Relaxed structures: TaInPI

Sheets with different numbers of (0001) layers were taken from layered TaInPI, stacked as in the bulk. Indices refer to the conventional cell of the ordered crystal (P3m1). Each sheet stands free in vacuum, and its atoms and in-plane lattice relaxed.

A sheet of TaInPI (P3m1), 1 layer, relaxed in rev-vdW-DF2 (VASP):
4
Lattice="3.4977 0 0 -1.7489 3.0291 0 0 0 19.0932" pbc="T T F"
In 0 2.019 6.492
P 0 2.019 9.138
Ta 1.749 1.01 10.596
I 0 2.019 12.605

A sheet of TaInPI (P3m1), 2 layers, relaxed in rev-vdW-DF2 (VASP):
8
Lattice="3.5 0 0 -1.75 3.0311 0 0 0 29.2838" pbc="T T F"
In 0 2.021 6.667
P 0 2.021 9.313
Ta 1.75 1.01 10.77
I 0 2.021 12.779
In 0 2.021 16.512
P 0 2.021 19.158
Ta 1.75 1.01 20.606
I 0 2.021 22.618

A sheet of TaInPI (P3m1), 3 layers, relaxed in rev-vdW-DF2 (VASP):
12
Lattice="3.4997 0 0 -1.7499 3.0309 0 0 0 39.4743" pbc="T T F"
In 0 2.021 6.803
P 0 2.021 9.45
Ta 1.75 1.01 10.907
I 0 2.021 12.918
In 0 2.021 16.684
P 0 2.021 19.329
Ta 1.75 1.01 20.781
I 0 2.021 22.795
In 0 2.021 26.566
P 0 2.021 29.21
Ta 1.75 1.01 30.661
I 0 2.021 32.673
